Relaxed structures: NaMoTl2F6

In NaMoTl2F6, every Tl atom was replaced by Ga or In. Each began in the structure of NaMoTl2F6, and the atoms and the lattice relaxed within its symmetry.

NaMoTl2F6 (Fm-3m), spin-polarized, relaxed in HSE06 (VASP):
{"group": "Fm-3m", "cell": {"a": 8.708}, "sites": [["F", "24e", 0, 0, 0.2639], ["Mo", "4b", 0, 0, 0.5], ["Na", "4a", 0, 0, 0], ["Tl", "8c", 0.25, 0.25, 0.25]]}

NaMoTl2F6 (Fm-3m), spin-polarized, relaxed in MS1 (VASP):
{"group": "Fm-3m", "cell": {"a": 8.678}, "sites": [["F", "24e", 0, 0, 0.2618], ["Mo", "4b", 0, 0, 0.5], ["Na", "4a", 0, 0, 0], ["Tl", "8c", 0.25, 0.25, 0.25]]}

NaMoGa2F6 (Fm-3m), spin-polarized, unstable to distortion according to a learned potential, relaxed in PBEsol (GPAW):
{"group": "Fm-3m", "cell": {"a": 8.415}, "sites": [["F", "24e", 0, 0, 0.259], ["Ga", "8c", 0.25, 0.25, 0.25], ["Mo", "4b", 0, 0, 0.5], ["Na", "4a", 0, 0, 0]]}

NaMoGa2F6 (Fm-3m), spin-polarized, unstable to distortion according to a learned potential, relaxed in r2SCAN (VASP):
{"group": "Fm-3m", "cell": {"a": 8.452}, "sites": [["F", "24e", 0, 0, 0.2578], ["Ga", "8c", 0.25, 0.25, 0.25], ["Mo", "4b", 0, 0, 0.5], ["Na", "4a", 0, 0, 0]]}

NaMoGa2F6 (Fm-3m), spin-polarized, unstable to distortion according to a learned potential, relaxed in MS1 (VASP):
{"group": "Fm-3m", "cell": {"a": 8.528}, "sites": [["F", "24e", 0, 0, 0.259], ["Ga", "8c", 0.25, 0.25, 0.25], ["Mo", "4b", 0, 0, 0.5], ["Na", "4a", 0, 0, 0]]}

NaMoIn2F6 (Fm-3m), spin-polarized, unstable to distortion according to a learned potential, relaxed in PBEsol (GPAW):
{"group": "Fm-3m", "cell": {"a": 8.56}, "sites": [["F", "24e", 0, 0, 0.2615], ["In", "8c", 0.25, 0.25, 0.25], ["Mo", "4b", 0, 0, 0.5], ["Na", "4a", 0, 0, 0]]}

NaMoIn2F6 (Fm-3m), spin-polarized, unstable to distortion according to a learned potential, relaxed in r2SCAN (VASP):
{"group": "Fm-3m", "cell": {"a": 8.583}, "sites": [["F", "24e", 0, 0, 0.2601], ["In", "8c", 0.25, 0.25, 0.25], ["Mo", "4b", 0, 0, 0.5], ["Na", "4a", 0, 0, 0]]}

NaMoIn2F6 (Fm-3m), spin-polarized, unstable to distortion according to a learned potential, relaxed in MS1 (VASP):
{"group": "Fm-3m", "cell": {"a": 8.666}, "sites": [["F", "24e", 0, 0, 0.2615], ["In", "8c", 0.25, 0.25, 0.25], ["Mo", "4b", 0, 0, 0.5], ["Na", "4a", 0, 0, 0]]}
